Relaxed structures: Ti3VFe4

In Ti3VFe4, every Fe atom was replaced by Co, Ni or Ru. Each began in the structure of Ti3VFe4, and the atoms and the lattice relaxed within its symmetry.

Ti3VFe4 (P4/mmm), relaxed in PBEsol (GPAW):
{"group": "P4/mmm", "cell": {"a": 2.899, "c": 11.6}, "sites": [["Fe", "2h", 0.5, 0.5, 0.127], ["Fe", "2h", 0.5, 0.5, 0.3812], ["Ti", "1a", 0, 0, 0], ["Ti", "2g", 0, 0, 0.2521], ["V", "1b", 0, 0, 0.5]]}

Ti3VRu4 (P4/mmm), held on the lattice of Ti3VFe4, relaxed in PBEsol (GPAW):
{"group": "P4/mmm", "cell": {"a": 2.899, "c": 11.6}, "sites": [["Ru", "2h", 0.5, 0.5, 0.1263], ["Ru", "2h", 0.5, 0.5, 0.3774], ["Ti", "1a", 0, 0, 0], ["Ti", "2g", 0, 0, 0.2512], ["V", "1b", 0, 0, 0.5]]}
